Relaxed structures: LaB6

In LaB6, one La atom in 8 was replaced by Ca, Sr or Zr. All runs used one cell of 56 atoms, in which the atoms and the lattice relaxed.

Ca substituting for La in LaB6 (Pm-3m), 1 in 8, relaxed in r2SCAN (VASP):
{"group": "Pm-3m", "cell": {"a": 8.3}, "sites": [["B", "24m", 0.1, 0.2496, 0.2496], ["B", "24m", 0.2497, 0.2497, 0.3998], ["Ca", "1a", 0, 0, 0], ["La", "1b", 0.5, 0.5, 0.5], ["La", "3c", 0, 0.5, 0.5], ["La", "3d", 0, 0, 0.5]]}

Ca substituting for La in LaB6 (Pm-3m), 1 in 8, relaxed in PBEsol (VASP):
{"group": "Pm-3m", "cell": {"a": 8.26}, "sites": [["B", "24m", 0.0998, 0.2497, 0.2497], ["B", "24m", 0.2498, 0.2498, 0.4001], ["Ca", "1a", 0, 0, 0], ["La", "1b", 0.5, 0.5, 0.5], ["La", "3c", 0, 0.5, 0.5], ["La", "3d", 0, 0, 0.5]]}

Sr substituting for La in LaB6 (Pm-3m), 1 in 8, relaxed in r2SCAN (VASP):
{"group": "Pm-3m", "cell": {"a": 8.312}, "sites": [["B", "24m", 0.1003, 0.2501, 0.2501], ["B", "24m", 0.2501, 0.2501, 0.4], ["La", "1b", 0.5, 0.5, 0.5], ["La", "3c", 0, 0.5, 0.5], ["La", "3d", 0, 0, 0.5], ["Sr", "1a", 0, 0, 0]]}

Sr substituting for La in LaB6 (Pm-3m), 1 in 8, relaxed in PBEsol (VASP):
{"group": "Pm-3m", "cell": {"a": 8.27}, "sites": [["B", "24m", 0.1001, 0.2502, 0.2502], ["B", "24m", 0.2501, 0.2501, 0.4002], ["La", "1b", 0.5, 0.5, 0.5], ["La", "3c", 0, 0.5, 0.5], ["La", "3d", 0, 0, 0.5], ["Sr", "1a", 0, 0, 0]]}

Zr substituting for La in LaB6 (Pm-3m), 1 in 8, relaxed in r2SCAN (VASP):
{"group": "P4mm", "cell": {"a": 8.283, "c": 8.312}, "sites": [["B", "4d", 0.2466, 0.2466, 0.1017], ["B", "4d", 0.2468, 0.2468, 0.9021], ["B", "4d", 0.2517, 0.2517, 0.4008], ["B", "4d", 0.2522, 0.2522, 0.6004], ["B", "8g", 0.0992, 0.2489, 0.7476], ["B", "8g", 0.1, 0.2498, 0.2529], ["B", "8g", 0.2496, 0.3997, 0.754], ["B", "8g", 0.2496, 0.3997, 0.2492], ["La", "1a", 0, 0, 0.4988], ["La", "1b", 0.5, 0.5, 0.5067], ["La", "1b", 0.5, 0.5, 0.9985], ["La", "2c", 0, 0.5, 0.0014], ["La", "2c", 0, 0.5, 0.505], ["Zr", "1a", 0, 0, 0.9132]]}

Zr substituting for La in LaB6 (Pm-3m), 1 in 8, relaxed in PBEsol (VASP):
{"group": "P4mm", "cell": {"a": 8.24, "c": 8.275}, "sites": [["B", "4d", 0.2463, 0.2463, 0.1016], ["B", "4d", 0.2464, 0.2464, 0.9023], ["B", "4d", 0.2522, 0.2522, 0.4012], ["B", "4d", 0.2527, 0.2527, 0.6002], ["B", "8g", 0.0991, 0.2488, 0.7471], ["B", "8g", 0.0998, 0.2499, 0.2536], ["B", "8g", 0.2495, 0.3999, 0.7544], ["B", "8g", 0.2496, 0.4, 0.249], ["La", "1a", 0, 0, 0.4973], ["La", "1b", 0.5, 0.5, 0.5069], ["La", "1b", 0.5, 0.5, 0.9985], ["La", "2c", 0, 0.5, 0.0021], ["La", "2c", 0, 0.5, 0.5045], ["Zr", "1a", 0, 0, 0.9117]]}
